Relaxed structures: Ti2Pd

In Ti2Pd, one Ti atom in 18 was replaced by Zr, Nb or Hf. All runs used one cell of 27 atoms, in which the atoms and the lattice relaxed.

Ti2Pd (I4/mmm), relaxed in r2SCAN+rVV10:
{"group": "I4/mmm", "cell": {"a": 3.093, "c": 9.897}, "sites": [["Pd", "2a", 0, 0, 0], ["Ti", "4e", 0, 0, 0.3359]]}

Ti2Pd (I4/mmm), relaxed in HSE06:
{"group": "I4/mmm", "cell": {"a": 3.073, "c": 10.079}, "sites": [["Pd", "2a", 0, 0, 0], ["Ti", "4e", 0, 0, 0.3352]]}

Ti2Pd (I4/mmm), relaxed in HSE12s:
{"group": "I4/mmm", "cell": {"a": 3.062, "c": 10.133}, "sites": [["Pd", "2a", 0, 0, 0], ["Ti", "4e", 0, 0, 0.3353]]}

Zr substituting for Ti in Ti2Pd (I4/mmm), 1 in 18, relaxed in r2SCAN:
{"group": "I4mm", "cell": {"a": 9.35, "c": 9.986}, "sites": [["Pd", "2a", 0, 0, 0.6662], ["Pd", "8c", 0.173, 0.173, 0.1641], ["Pd", "8d", 0, 0.3319, 0.6672], ["Ti", "2a", 0, 0, 0.0022], ["Ti", "8c", 0.1662, 0.1662, 0.8321], ["Ti", "8c", 0.168, 0.168, 0.5038], ["Ti", "8d", 0, 0.3333, 0.0035], ["Ti", "8d", 0, 0.336, 0.3313], ["Zr", "2a", 0, 0, 0.3239]]}

Zr substituting for Ti in Ti2Pd (I4/mmm), 1 in 18, relaxed in PBEsol:
{"group": "I4mm", "cell": {"a": 9.309, "c": 9.831}, "sites": [["Pd", "2a", 0, 0, 0.6661], ["Pd", "8c", 0.1735, 0.1735, 0.1644], ["Pd", "8d", 0, 0.3313, 0.6671], ["Ti", "2a", 0, 0, 0.0032], ["Ti", "8c", 0.1659, 0.1659, 0.8326], ["Ti", "8c", 0.1679, 0.1679, 0.5032], ["Ti", "8d", 0, 0.3335, 0.0035], ["Ti", "8d", 0, 0.336, 0.3311], ["Zr", "2a", 0, 0, 0.3235]]}

Zr substituting for Ti in Ti2Pd (I4/mmm), 1 in 18, relaxed in r2SCAN+rVV10:
{"group": "I4mm", "cell": {"a": 9.325, "c": 9.942}, "sites": [["Pd", "2a", 0, 0, 0.6662], ["Pd", "8c", 0.1729, 0.1729, 0.1641], ["Pd", "8d", 0, 0.3318, 0.6671], ["Ti", "2a", 0, 0, 0.0024], ["Ti", "8c", 0.1661, 0.1661, 0.8321], ["Ti", "8c", 0.168, 0.168, 0.5037], ["Ti", "8d", 0, 0.3333, 0.0035], ["Ti", "8d", 0, 0.336, 0.3313], ["Zr", "2a", 0, 0, 0.3239]]}

Zr substituting for Ti in Ti2Pd (I4/mmm), 1 in 18, relaxed in HSE06:
{"group": "I4mm", "cell": {"a": 9.268, "c": 10.121}, "sites": [["Pd", "2a", 0, 0, 0.6659], ["Pd", "8c", 0.1723, 0.1723, 0.164], ["Pd", "8d", 0, 0.3324, 0.6672], ["Ti", "2a", 0, 0, 0.0008], ["Ti", "8c", 0.1664, 0.1664, 0.8324], ["Ti", "8c", 0.1683, 0.1683, 0.5035], ["Ti", "8d", 0, 0.333, 0.0027], ["Ti", "8d", 0, 0.3361, 0.3325], ["Zr", "2a", 0, 0, 0.3245]]}

Zr substituting for Ti in Ti2Pd (I4/mmm), 1 in 18, relaxed in HSE12s:
{"group": "I4mm", "cell": {"a": 9.235, "c": 10.175}, "sites": [["Pd", "2a", 0, 0, 0.6657], ["Pd", "8c", 0.1723, 0.1723, 0.1637], ["Pd", "8d", 0, 0.3326, 0.6673], ["Ti", "2a", 0, 0, 0.0007], ["Ti", "8c", 0.1665, 0.1665, 0.8322], ["Ti", "8c", 0.1683, 0.1683, 0.5037], ["Ti", "8d", 0, 0.3329, 0.0028], ["Ti", "8d", 0, 0.3362, 0.3325], ["Zr", "2a", 0, 0, 0.3245]]}

Nb substituting for Ti in Ti2Pd (I4/mmm), 1 in 18, relaxed in r2SCAN:
{"group": "I4mm", "cell": {"a": 9.317, "c": 9.965}, "sites": [["Nb", "2a", 0, 0, 0.3351], ["Pd", "2a", 0, 0, 0.6652], ["Pd", "8c", 0.1681, 0.1681, 0.1657], ["Pd", "8d", 0, 0.3334, 0.6666], ["Ti", "2a", 0, 0, 0.0023], ["Ti", "8c", 0.1664, 0.1664, 0.8303], ["Ti", "8c", 0.1679, 0.1679, 0.504], ["Ti", "8d", 0, 0.3333, 0.0022], ["Ti", "8d", 0, 0.3341, 0.3305]]}

Nb substituting for Ti in Ti2Pd (I4/mmm), 1 in 18, relaxed in PBEsol:
{"group": "I4mm", "cell": {"a": 9.278, "c": 9.811}, "sites": [["Nb", "2a", 0, 0, 0.3343], ["Pd", "2a", 0, 0, 0.6652], ["Pd", "8c", 0.1685, 0.1685, 0.1659], ["Pd", "8d", 0, 0.333, 0.6666], ["Ti", "2a", 0, 0, 0.0028], ["Ti", "8c", 0.1663, 0.1663, 0.8308], ["Ti", "8c", 0.1677, 0.1677, 0.5034], ["Ti", "8d", 0, 0.3334, 0.0023], ["Ti", "8d", 0, 0.3342, 0.3304]]}

Nb substituting for Ti in Ti2Pd (I4/mmm), 1 in 18, relaxed in r2SCAN+rVV10:
{"group": "I4mm", "cell": {"a": 9.294, "c": 9.92}, "sites": [["Nb", "2a", 0, 0, 0.3348], ["Pd", "2a", 0, 0, 0.6652], ["Pd", "8c", 0.1683, 0.1683, 0.1658], ["Pd", "8d", 0, 0.3332, 0.6666], ["Ti", "2a", 0, 0, 0.0025], ["Ti", "8c", 0.1664, 0.1664, 0.8304], ["Ti", "8c", 0.1679, 0.1679, 0.5039], ["Ti", "8d", 0, 0.3333, 0.0023], ["Ti", "8d", 0, 0.3342, 0.3304]]}

Nb substituting for Ti in Ti2Pd (I4/mmm), 1 in 18, relaxed in HSE06:
{"group": "I4mm", "cell": {"a": 9.216, "c": 10.138}, "sites": [["Nb", "2a", 0, 0, 0.3388], ["Pd", "2a", 0, 0, 0.6637], ["Pd", "8c", 0.1666, 0.1666, 0.1659], ["Pd", "8d", 0, 0.3344, 0.6667], ["Ti", "2a", 0, 0, 0.9996], ["Ti", "8c", 0.1668, 0.1668, 0.8299], ["Ti", "8c", 0.1688, 0.1688, 0.5043], ["Ti", "8d", 0, 0.3328, 0.0008], ["Ti", "8d", 0, 0.3337, 0.3319]]}

Nb substituting for Ti in Ti2Pd (I4/mmm), 1 in 18, relaxed in HSE12s:
{"group": "I4mm", "cell": {"a": 9.107, "c": 10.383}, "sites": [["Nb", "2a", 0, 0, 0.3453], ["Pd", "2a", 0, 0, 0.6645], ["Pd", "8c", 0.1635, 0.1635, 0.1633], ["Pd", "8d", 0, 0.3364, 0.6677], ["Ti", "2a", 0, 0, 0.993], ["Ti", "8c", 0.1687, 0.1687, 0.8273], ["Ti", "8c", 0.1701, 0.1701, 0.5086], ["Ti", "8d", 0, 0.3312, 0.3331], ["Ti", "8d", 0, 0.3322, 0.9992]]}

Hf substituting for Ti in Ti2Pd (I4/mmm), 1 in 18, relaxed in r2SCAN:
{"group": "I4mm", "cell": {"a": 9.336, "c": 9.992}, "sites": [["Hf", "2a", 0, 0, 0.3233], ["Pd", "2a", 0, 0, 0.6669], ["Pd", "8c", 0.1718, 0.1718, 0.1644], ["Pd", "8d", 0, 0.3324, 0.6673], ["Ti", "2a", 0, 0, 0.0023], ["Ti", "8c", 0.1663, 0.1663, 0.832], ["Ti", "8c", 0.1675, 0.1675, 0.5036], ["Ti", "8d", 0, 0.3335, 0.0032], ["Ti", "8d", 0, 0.3351, 0.3314]]}

Hf substituting for Ti in Ti2Pd (I4/mmm), 1 in 18, relaxed in PBEsol:
{"group": "I4mm", "cell": {"a": 9.296, "c": 9.838}, "sites": [["Hf", "2a", 0, 0, 0.323], ["Pd", "2a", 0, 0, 0.6669], ["Pd", "8c", 0.1725, 0.1725, 0.1645], ["Pd", "8d", 0, 0.3319, 0.6673], ["Ti", "2a", 0, 0, 0.003], ["Ti", "8c", 0.166, 0.166, 0.8325], ["Ti", "8c", 0.1674, 0.1674, 0.5032], ["Ti", "8d", 0, 0.3337, 0.0032], ["Ti", "8d", 0, 0.335, 0.3312]]}

Hf substituting for Ti in Ti2Pd (I4/mmm), 1 in 18, relaxed in r2SCAN+rVV10:
{"group": "I4mm", "cell": {"a": 9.311, "c": 9.948}, "sites": [["Hf", "2a", 0, 0, 0.3234], ["Pd", "2a", 0, 0, 0.6668], ["Pd", "8c", 0.1718, 0.1718, 0.1644], ["Pd", "8d", 0, 0.3324, 0.6673], ["Ti", "2a", 0, 0, 0.0023], ["Ti", "8c", 0.1662, 0.1662, 0.832], ["Ti", "8c", 0.1675, 0.1675, 0.5036], ["Ti", "8d", 0, 0.3335, 0.0032], ["Ti", "8d", 0, 0.335, 0.3313]]}

Hf substituting for Ti in Ti2Pd (I4/mmm), 1 in 18, relaxed in HSE06:
{"group": "I4mm", "cell": {"a": 9.257, "c": 10.131}, "sites": [["Hf", "2a", 0, 0, 0.3235], ["Pd", "2a", 0, 0, 0.667], ["Pd", "8c", 0.1718, 0.1718, 0.1642], ["Pd", "8d", 0, 0.3326, 0.6673], ["Ti", "2a", 0, 0, 0.0011], ["Ti", "8c", 0.1664, 0.1664, 0.8326], ["Ti", "8c", 0.1677, 0.1677, 0.5031], ["Ti", "8d", 0, 0.3332, 0.0026], ["Ti", "8d", 0, 0.3354, 0.3324]]}

Hf substituting for Ti in Ti2Pd (I4/mmm), 1 in 18, relaxed in HSE12s:
{"group": "I4mm", "cell": {"a": 9.225, "c": 10.183}, "sites": [["Hf", "2a", 0, 0, 0.3233], ["Pd", "2a", 0, 0, 0.6669], ["Pd", "8c", 0.1718, 0.1718, 0.164], ["Pd", "8d", 0, 0.3327, 0.6674], ["Ti", "2a", 0, 0, 0.001], ["Ti", "8c", 0.1665, 0.1665, 0.8324], ["Ti", "8c", 0.1677, 0.1677, 0.5033], ["Ti", "8d", 0, 0.3331, 0.0027], ["Ti", "8d", 0, 0.3356, 0.3324]]}
